Relaxed structures: Si2CGe

Films of Si2CGe with (100) faces were cut to different thicknesses. Each has the bulk's composition, and bare surfaces. Indices refer to the conventional cell of the ordered crystal (C2). The in-plane lattice was held at the bulk's, and all atoms relaxed.

Si2CGe (C2), relaxed in r2SCAN (VASP):
{"group": "C2", "cell": {"a": 10.827, "b": 4.907, "c": 7.064, "beta": 107.47}, "sites": [["C", "2b", 0, 0.0079, 0.5], ["C", "4c", 0.1733, 0.5019, 0.3709], ["Ge", "2a", 0, 0.9981, 0], ["Ge", "4c", 0.1641, 0.5057, 0.8244], ["Si", "4c", 0.022, 0.2553, 0.2996], ["Si", "4c", 0.164, 0.7927, 0.5621], ["Si", "4c", 0.1719, 0.6914, 0.1312]]}

Si2CGe (C2), relaxed in PBEsol (GPAW):
{"group": "C2", "cell": {"a": 10.785, "b": 4.906, "c": 7.082, "beta": 107.23}, "sites": [["C", "2b", 0, 0.0068, 0.5], ["C", "4c", 0.1735, 0.5011, 0.375], ["Ge", "2a", 0, 0.9992, 0], ["Ge", "4c", 0.1648, 0.5081, 0.8255], ["Si", "4c", 0.0228, 0.2559, 0.3019], ["Si", "4c", 0.1636, 0.7949, 0.5612], ["Si", "4c", 0.1721, 0.6871, 0.1349]]}

The (100) surface of Si2CGe (C2), 6.9 Å film, relaxed in r2SCAN (VASP):
16
Lattice="4.9066 0 0 0 7.0637 0 0 0 18.6197" pbc="T T F"
Ge 2.297 5.654 6.184
Si 3.231 3.509 6.979
C 2.651 1.815 7.053
Si 3.667 0.331 7.207
Ge 0.176 3.778 8.314
Si 1.454 1.812 8.43
Si 1.182 5.903 8.385
C 0.105 0.414 8.514
C 2.559 1.87 10.106
Si 3.907 0.471 10.19
Si 3.636 3.444 10.235
Ge 2.629 5.569 10.306
Si 1.213 1.952 11.413
C 0.198 0.469 11.566
Si 0.778 5.838 11.641
Ge 4.751 3.693 12.435

The (100) surface of Si2CGe (C2), 6.9 Å film, relaxed in PBEsol (GPAW):
16
Lattice="4.906 0 0 0 7.082 0 0 0 18.6197" pbc="T T F"
Ge 2.261 5.663 6.189
C 2.656 1.799 7.033
Si 3.19 3.522 7.026
Si 3.666 0.304 7.215
Ge 0.221 3.806 8.269
Si 1.466 1.802 8.429
Si 1.202 5.951 8.434
C 0.1 0.428 8.532
C 2.553 1.861 10.088
Si 3.919 0.488 10.191
Si 3.655 3.42 10.185
Ge 2.674 5.565 10.35
Si 1.213 1.985 11.405
C 0.203 0.49 11.586
Si 0.737 5.849 11.594
Ge 4.714 3.708 12.431

The (100) surface of Si2CGe (C2), 12.0 Å film, relaxed in r2SCAN (VASP):
28
Lattice="4.9066 0 0 0 7.0637 0 0 0 23.77" pbc="T T F"
Ge 2.32 5.688 6.127
Si 3.174 3.517 6.998
C 2.582 1.828 7.099
Si 3.601 0.363 7.267
Ge 0.169 3.791 8.264
Si 1.126 5.953 8.281
Si 1.43 1.817 8.52
C 0.068 0.45 8.592
Si 3.463 3.52 10.054
Ge 2.515 5.639 10.11
Si 3.929 0.419 10.248
C 2.507 1.841 10.187
Si 1.302 1.854 11.726
C 0.104 0.345 11.885
Ge 0.034 3.877 11.885
Si 1.302 5.9 12.044
Si 3.929 0.271 13.522
C 2.507 5.912 13.583
Ge 2.515 2.115 13.66
Si 3.463 4.234 13.716
C 0.068 0.24 15.178
Si 1.43 5.936 15.25
Si 1.126 1.8 15.489
Ge 0.169 3.963 15.506
Si 3.601 0.327 16.503
C 2.582 5.926 16.671
Si 3.174 4.236 16.772
Ge 2.32 2.065 17.643

The (100) surface of Si2CGe (C2), 12.0 Å film, relaxed in PBEsol (GPAW):
28
Lattice="4.906 0 0 0 7.082 0 0 0 23.77" pbc="T T F"
Ge 2.317 5.684 6.11
C 2.576 1.806 7.084
Si 3.133 3.525 7.074
Si 3.59 0.332 7.286
Ge 0.211 3.802 8.25
Si 1.133 5.991 8.276
Si 1.441 1.795 8.531
C 0.061 0.455 8.609
Si 3.454 3.493 10.022
Ge 2.528 5.633 10.11
C 2.506 1.813 10.191
Si 3.935 0.414 10.258
Si 1.303 1.852 11.721
C 0.106 0.346 11.885
Ge 0.024 3.887 11.885
Si 1.303 5.922 12.049
Si 3.935 0.278 13.512
C 2.506 5.96 13.579
Ge 2.528 2.141 13.66
Si 3.454 4.281 13.748
C 0.061 0.237 15.161
Si 1.441 5.978 15.239
Si 1.133 1.783 15.494
Ge 0.211 3.972 15.52
Si 3.59 0.359 16.484
Si 3.133 4.248 16.696
C 2.576 5.968 16.686
Ge 2.317 2.089 17.66

The (100) surface of Si2CGe (C2), 17.2 Å film, relaxed in r2SCAN (VASP):
40
Lattice="4.9066 0 0 0 7.0637 0 0 0 28.9204" pbc="T T F"
Ge 2.304 5.697 6.164
Si 3.159 3.524 7.014
C 2.569 1.829 7.091
Si 3.59 0.37 7.278
Ge 0.176 3.806 8.228
Si 1.112 5.975 8.317
Si 1.42 1.824 8.514
C 0.052 0.468 8.61
Si 3.442 3.538 9.994
C 2.491 1.858 10.178
Ge 2.508 5.662 10.151
Si 3.912 0.444 10.265
Si 1.293 1.874 11.715
Ge 0.016 3.904 11.821
C 0.079 0.376 11.918
Si 1.275 5.94 12.085
Si 3.925 0.271 13.592
Ge 2.511 2.121 13.643
Si 3.418 4.262 13.592
C 2.498 5.949 13.644
C 0.045 0.211 15.276
Si 0.964 1.899 15.328
Ge 0.058 4.039 15.277
Si 1.471 5.889 15.328
Si 3.728 0.22 16.836
C 2.532 5.784 17.003
Ge 2.47 2.257 17.1
Si 3.747 4.286 17.205
C 0.037 4.303 18.742
Si 1.459 5.716 18.656
Ge 0.055 0.498 18.769
Si 0.988 2.622 18.926
C 2.506 5.693 20.311
Si 3.873 4.336 20.406
Si 3.565 0.186 20.603
Ge 2.629 2.354 20.693
Si 1.137 5.79 21.643
C 0.116 4.331 21.829
Si 0.706 2.637 21.907
Ge 4.757 0.463 22.756

The (100) surface of Si2CGe (C2), 17.2 Å film, relaxed in PBEsol (GPAW):
40
Lattice="4.906 0 0 0 7.082 0 0 0 28.9204" pbc="T T F"
Ge 2.308 5.672 6.167
C 2.563 1.791 7.096
Si 3.124 3.514 7.125
Si 3.578 0.324 7.316
Ge 0.238 3.809 8.213
Si 1.125 6.006 8.337
Si 1.431 1.786 8.544
C 0.045 0.461 8.645
Si 3.419 3.501 9.944
C 2.489 1.819 10.202
Ge 2.527 5.649 10.174
Si 3.918 0.434 10.293
Si 1.296 1.863 11.732
Ge 0.009 3.907 11.796
C 0.076 0.375 11.934
Si 1.269 5.959 12.103
Si 3.931 0.267 13.595
Si 3.392 4.293 13.57
C 2.492 5.988 13.646
Ge 2.516 2.13 13.678
Ge 0.063 4.046 15.242
C 0.039 0.188 15.274
Si 1.478 5.909 15.326
Si 0.939 1.883 15.35
Si 3.722 0.217 16.817
C 2.529 5.801 16.987
Ge 2.462 2.269 17.124
Si 3.749 4.313 17.188
Si 1.465 5.742 18.628
Ge 0.074 0.527 18.746
C 0.036 4.357 18.718
Si 0.966 2.675 18.977
C 2.498 5.715 20.276
Si 3.884 4.39 20.376
Si 3.578 0.17 20.584
Ge 2.691 2.367 20.707
Si 1.125 5.852 21.605
Si 0.671 2.663 21.795
C 0.11 4.385 21.825
Ge 4.761 0.504 22.753
